Relaxed structures: PdAu

In PdAu, every Au atom was replaced by Cu, Zn, Ag or Pt. Each began in the structure of PdAu, and the atoms and the lattice relaxed within its symmetry.

PdAu (C2/m), relaxed in rVV10 (VASP):
{"group": "C2/m", "cell": {"a": 9.599, "b": 2.913, "c": 4.988, "beta": 100.2}, "sites": [["Au", "4i", 0.123, 0.5, 0.8673], ["Pd", "4i", 0.1267, 0, 0.374]]}

PdAu (C2/m), relaxed in r2SCAN+D3(BJ) (our DFT code):
{"group": "C2/m", "cell": {"a": 9.355, "b": 2.828, "c": 4.878, "beta": 99.92}, "sites": [["Au", "4i", 0.1234, 0.5, 0.868], ["Pd", "4i", 0.1263, 0, 0.3739]]}

PdAu (C2/m), relaxed in MS-PBEl (VASP):
{"group": "C2/m", "cell": {"a": 9.346, "b": 2.823, "c": 4.876, "beta": 99.84}, "sites": [["Au", "4i", 0.1236, 0.5, 0.8693], ["Pd", "4i", 0.1261, 0, 0.3748]]}

PdAu (C2/m), relaxed in HSE12s (our DFT code):
{"group": "C2/m", "cell": {"a": 9.443, "b": 2.86, "c": 4.887, "beta": 100.46}, "sites": [["Au", "4i", 0.1235, 0.5, 0.8673], ["Pd", "4i", 0.1262, 0, 0.3719]]}

PdAu (C2/m), relaxed in vdW-DF-C09 (SIESTA):
{"group": "C2/m", "cell": {"a": 9.375, "b": 2.85, "c": 4.828, "beta": 100.96}, "sites": [["Au", "4i", 0.1221, 0.5, 0.8649], ["Pd", "4i", 0.1276, 0, 0.3735]]}

PdCu (C2/m), relaxed in r2SCAN (our DFT code):
{"group": "C2/m", "cell": {"a": 8.985, "b": 2.763, "c": 4.434, "beta": 105.52}, "sites": [["Cu", "4i", 0.1339, 0.5, 0.8598], ["Pd", "4i", 0.1173, 0, 0.3445]]}

PdCu (C2/m), relaxed in PBEsol (our DFT code):
{"group": "C2/m", "cell": {"a": 8.893, "b": 2.732, "c": 4.429, "beta": 104.6}, "sites": [["Cu", "4i", 0.1328, 0.5, 0.8634], ["Pd", "4i", 0.1185, 0, 0.3496]]}

PdCu (C2/m), relaxed in r2SCAN+D3(BJ) (our DFT code):
{"group": "C2/m", "cell": {"a": 8.935, "b": 2.745, "c": 4.402, "beta": 105.79}, "sites": [["Cu", "4i", 0.1344, 0.5, 0.8594], ["Pd", "4i", 0.117, 0, 0.3439]]}

PdCu (C2/m), relaxed in HSE06 (our DFT code):
{"group": "C2/m", "cell": {"a": 9.007, "b": 2.77, "c": 4.48, "beta": 104.34}, "sites": [["Cu", "4i", 0.1316, 0.5, 0.8618], ["Pd", "4i", 0.1191, 0, 0.3488]]}

PdZn (C2/m), relaxed in r2SCAN (our DFT code):
{"group": "C2/m", "cell": {"a": 9.388, "b": 2.856, "c": 4.399, "beta": 106.79}, "sites": [["Pd", "4i", 0.1168, 0, 0.3079], ["Zn", "4i", 0.1267, 0.5, 0.8133]]}

PdZn (C2/m), relaxed in PBEsol (our DFT code):
{"group": "C2/m", "cell": {"a": 9.353, "b": 2.832, "c": 4.387, "beta": 107.36}, "sites": [["Pd", "4i", 0.117, 0, 0.3087], ["Zn", "4i", 0.1273, 0.5, 0.8143]]}

PdZn (C2/m), relaxed in r2SCAN+D3(BJ) (our DFT code):
{"group": "C2/m", "cell": {"a": 9.322, "b": 2.837, "c": 4.374, "beta": 106.96}, "sites": [["Pd", "4i", 0.1165, 0, 0.3098], ["Zn", "4i", 0.1277, 0.5, 0.816]]}

PdZn (C2/m), relaxed in HSE06 (our DFT code):
{"group": "C2/m", "cell": {"a": 9.45, "b": 2.888, "c": 4.401, "beta": 106.09}, "sites": [["Pd", "4i", 0.1181, 0, 0.3044], ["Zn", "4i", 0.1238, 0.5, 0.8074]]}

PdAg (C2/m), relaxed in r2SCAN (our DFT code):
{"group": "C2/m", "cell": {"a": 9.374, "b": 2.838, "c": 4.891, "beta": 100.29}, "sites": [["Ag", "4i", 0.123, 0.5, 0.8721], ["Pd", "4i", 0.1274, 0, 0.378]]}

PdAg (C2/m), relaxed in PBEsol (our DFT code):
{"group": "C2/m", "cell": {"a": 9.272, "b": 2.803, "c": 4.853, "beta": 100.18}, "sites": [["Ag", "4i", 0.1232, 0.5, 0.8735], ["Pd", "4i", 0.1273, 0, 0.3794]]}

PdAg (C2/m), relaxed in r2SCAN+D3(BJ) (our DFT code):
{"group": "C2/m", "cell": {"a": 9.31, "b": 2.82, "c": 4.853, "beta": 100.33}, "sites": [["Ag", "4i", 0.1232, 0.5, 0.8723], ["Pd", "4i", 0.1272, 0, 0.3777]]}

PdAg (C2/m), relaxed in HSE06 (our DFT code):
{"group": "C2/m", "cell": {"a": 9.422, "b": 2.847, "c": 4.914, "beta": 100.24}, "sites": [["Ag", "4i", 0.1228, 0.5, 0.8702], ["Pd", "4i", 0.1274, 0, 0.3763]]}

PdPt (C2/m), relaxed in r2SCAN (our DFT code):
{"group": "C2/m", "cell": {"a": 9.186, "b": 2.766, "c": 4.818, "beta": 100.08}, "sites": [["Pd", "4i", 0.1241, 0, 0.3758], ["Pt", "4i", 0.1259, 0.5, 0.8775]]}

PdPt (C2/m), relaxed in PBEsol (our DFT code):
{"group": "C2/m", "cell": {"a": 9.121, "b": 2.75, "c": 4.779, "beta": 100.02}, "sites": [["Pd", "4i", 0.1242, 0, 0.3757], ["Pt", "4i", 0.1257, 0.5, 0.8769]]}

PdPt (C2/m), relaxed in rVV10 (VASP):
{"group": "C2/m", "cell": {"a": 9.37, "b": 2.823, "c": 4.908, "beta": 100.05}, "sites": [["Pd", "4i", 0.1243, 0, 0.376], ["Pt", "4i", 0.1257, 0.5, 0.8769]]}

PdPt (C2/m), relaxed in r2SCAN+D3(BJ) (our DFT code):
{"group": "C2/m", "cell": {"a": 9.133, "b": 2.755, "c": 4.789, "beta": 100.1}, "sites": [["Pd", "4i", 0.1242, 0, 0.3759], ["Pt", "4i", 0.1257, 0.5, 0.8772]]}

PdPt (C2/m), relaxed in MS-PBEl (VASP):
{"group": "C2/m", "cell": {"a": 9.128, "b": 2.752, "c": 4.773, "beta": 100.12}, "sites": [["Pd", "4i", 0.1239, 0, 0.3753], ["Pt", "4i", 0.1261, 0.5, 0.8778]]}

PdPt (C2/m), relaxed in HSE12s (our DFT code):
{"group": "C2/m", "cell": {"a": 9.252, "b": 2.744, "c": 4.786, "beta": 101.46}, "sites": [["Pd", "4i", 0.1242, 0, 0.3763], ["Pt", "4i", 0.1257, 0.5, 0.8783]]}

PdPt (C2/m), relaxed in HSE06 (our DFT code):
{"group": "C2/m", "cell": {"a": 9.218, "b": 2.751, "c": 4.809, "beta": 101.14}, "sites": [["Pd", "4i", 0.1241, 0, 0.3759], ["Pt", "4i", 0.1259, 0.5, 0.878]]}

PdPt (C2/m), relaxed in vdW-DF-C09 (SIESTA):
{"group": "C2/m", "cell": {"a": 9.121, "b": 2.746, "c": 4.778, "beta": 99.96}, "sites": [["Pd", "4i", 0.1245, 0, 0.3759], ["Pt", "4i", 0.1255, 0.5, 0.8766]]}

PdCu (C2/m), held on the lattice of PdAu, relaxed in r2SCAN (our DFT code):
{"group": "C2/m", "cell": {"a": 9.417, "b": 2.859, "c": 4.889, "beta": 100.28}, "sites": [["Cu", "4i", 0.125, 0.5, 0.8643], ["Pd", "4i", 0.1231, 0, 0.3507]]}

PdCu (C2/m), held on the lattice of PdAu, relaxed in PBEsol (our DFT code):
{"group": "C2/m", "cell": {"a": 9.328, "b": 2.825, "c": 4.854, "beta": 100.18}, "sites": [["Cu", "4i", 0.125, 0.5, 0.8666], ["Pd", "4i", 0.1236, 0, 0.3566]]}

PdCu (C2/m), held on the lattice of PdAu, relaxed in r2SCAN+D3(BJ) (our DFT code):
{"group": "C2/m", "cell": {"a": 9.355, "b": 2.828, "c": 4.878, "beta": 99.92}, "sites": [["Cu", "4i", 0.1254, 0.5, 0.8657], ["Pd", "4i", 0.123, 0, 0.3518]]}

PdCu (C2/m), held on the lattice of PdAu, relaxed in HSE06 (our DFT code):
{"group": "C2/m", "cell": {"a": 9.433, "b": 2.859, "c": 4.891, "beta": 100.4}, "sites": [["Cu", "4i", 0.1237, 0.5, 0.8612], ["Pd", "4i", 0.1239, 0, 0.3529]]}
